Relaxed structures: Ga2AlP3

In Ga2AlP3, one Ga atom in 8 (site 1 of 2) was replaced by Fe or Zn. All runs used one cell of 24 atoms, in which the atoms and the lattice relaxed.

Fe substituting for Ga (site 1 of 2) in Ga2AlP3 (P3m1), 1 in 8, spin-polarized, relaxed in PBEsol (VASP):
{"group": "P3m1", "cell": {"a": 7.664, "c": 9.412}, "sites": [["Al", "1c", "2/3", "1/3", 0.0014], ["Al", "3d", 0.1657, 0.3313, 0.9982], ["Fe", "1a", 0, 0, 0.6685], ["Ga", "1b", "1/3", "2/3", 0.3331], ["Ga", "3d", 0.3319, 0.1659, 0.3361], ["Ga", "3d", 0.5009, 0.0017, 0.665], ["P", "1a", 0, 0, 0.9071], ["P", "1b", "1/3", "2/3", 0.5826], ["P", "1c", "2/3", "1/3", 0.2537], ["P", "3d", 0.1663, 0.3327, 0.2499], ["P", "3d", 0.3171, 0.1586, 0.5863], ["P", "3d", 0.5003, 0.0005, 0.9157]]}

Zn substituting for Ga (site 1 of 2) in Ga2AlP3 (P3m1), 1 in 8, relaxed in PBEsol (VASP):
{"group": "P3m1", "cell": {"a": 7.695, "c": 9.429}, "sites": [["Al", "1c", "2/3", "1/3", 0.9975], ["Al", "3d", 0.1655, 0.3309, 0.9995], ["Ga", "1b", "1/3", "2/3", 0.3354], ["Ga", "3d", 0.3345, 0.1673, 0.3356], ["Ga", "3d", 0.5019, 0.0038, 0.6641], ["P", "1a", 0, 0, 0.9165], ["P", "1b", "1/3", "2/3", 0.5847], ["P", "1c", "2/3", "1/3", 0.2487], ["P", "3d", 0.0008, 0.5004, 0.9154], ["P", "3d", 0.1668, 0.3337, 0.2515], ["P", "3d", 0.3299, 0.165, 0.5836], ["Zn", "1a", 0, 0, 0.6681]]}
